Computed properties of HfV2In (P4/mmm)

This crystal was modelled from HfTi2In (P4/mmm) by replacing Ti by Zr, then replacing Zr by V.

Method
Structure relaxed by r2SCAN in the program VASP. Also run on that structure: RPA@r2SCAN (VASP). Relaxed separately: PBEsol (VASP) and the machine-learned potential PET-OMat-S.

Computing times, on virtual CPUs of a shared Intel Xeon server
Method | k-points | One run
r2SCAN (VASP) | 9×9×9 | not given
PBEsol (VASP) | 9×9×9 | not given
r2SCAN+SOC (VASP) | 9×9×9 | not given
SCAN (VASP) | 9×9×9 | not given
OFR2 (VASP) | 9×9×9 | not given
RPA@r2SCAN (VASP) | n/a | not given
PET-OMat-S | n/a | under 1 s on 1 CPU
PBEsol+DMFT (w2dynamics) | 12×12×12 | 4.6 min on 8 CPUs
One run is the wall time to compute the 4-atom cell from scratch, at fixed geometry with those k-points, plus any analysis of its bands, orbitals and charges, which differs between methods. The RPA's time for a cell covers about twenty starts of its program, on the primitive cell and several k-meshes, which count as one run. DMFT's k-points and times are for primitive cells, which can have fewer atoms, and one run covers its bands and all the iterations of its loop.

A machine-learned potential finds that this structure, once disturbed, distorts and gains at least 84 meV per atom. The properties listed below are for a state without spin. A further run found that under PBEsol a magnetic state lies lower, so the missing moment comes from the set-up and isn't that functional's prediction. Bulk HfV2In was computed without spin, since parallel spins gain little or nothing in it. At its relaxed geometry under PBEsol, an antiparallel start keeps its moments and ends about 60 meV per magnetic atom lower, so the moment, gap and stability given are not the ground state's. The RPA's numerical error is about 5 meV per atom in a crystal with a clear gap and 15 in one without, or at times three times that, so it doesn't resolve smaller differences. The Fermi velocity is from interpolated bands, which at times puts it 10 to 20% too low. The density of states is a broadened average over interpolated bands, and can be 20% or more from the value at the Fermi level itself.

Structure
Tetragonal, P4/mmm (No. 123), with a = 4.308 Å, c = 3.701 Å
V 2e (0, 1/2, 1/2)
In 1c (1/2, 1/2, 0)
Hf 1a (0, 0, 0)

Properties
Property | r2SCAN | PBEsol | RPA@r2SCAN | PET-OMat-S
Formation energy (eV/atom) | 0.119 | 0.129 | 0.078 | 0.140
Volume per atom (Å³) | 17.17 | 16.65 | n/a | 17.39
Bulk modulus (GPa) | n/a | 141 | n/a | 108
Density of states at E_F (states/eV per atom) | 1.32 | 1.42 | n/a | n/a
Shear modulus (GPa) | n/a | 48 | n/a | 44
Highest phonon at Γ (cm⁻¹) | n/a | 291 | n/a | 279
Mean Fermi velocity (10⁵ m/s) | 2.1 | 2.0 | n/a | n/a

It has no band gap in r2SCAN, and the states at the Fermi level are mainly V d. Dynamical mean-field theory (PBEsol+DMFT in w2dynamics; U = 4.9 eV and J = 0.64 eV on V d) describes the paramagnet at 600 K. Such results depend on U and J. The paramagnet is a metal whose quasiparticles are damped, so its mass enhancement is rough. It has a mass enhancement of 2.2 and unscreened d moments of up to 1.2 μB.

Stability
At 0 K, r2SCAN finds almost no stiffness against one strain, though PBEsol finds no imaginary vibration at the zone centre. In r2SCAN it is unstable against its elements, as long as it has no moment.